Relaxed structures: Fe2TiO4

In Fe2TiO4, every Fe atom was replaced by Mg or Co. Each began in the structure of Fe2TiO4, and the atoms and the lattice relaxed within its symmetry.

Mg2TiO4 (Fd-3m), held on the lattice of Fe2TiO4, relaxed in PBEsol:
{"group": "Fd-3m", "origin": 2, "cell": {"a": 8.394}, "sites": [["Mg", "16c", 0, 0, 0], ["O", "32e", 0.0015, 0.0015, 0.2485], ["Ti", "8b", 0.125, 0.125, 0.625]]}
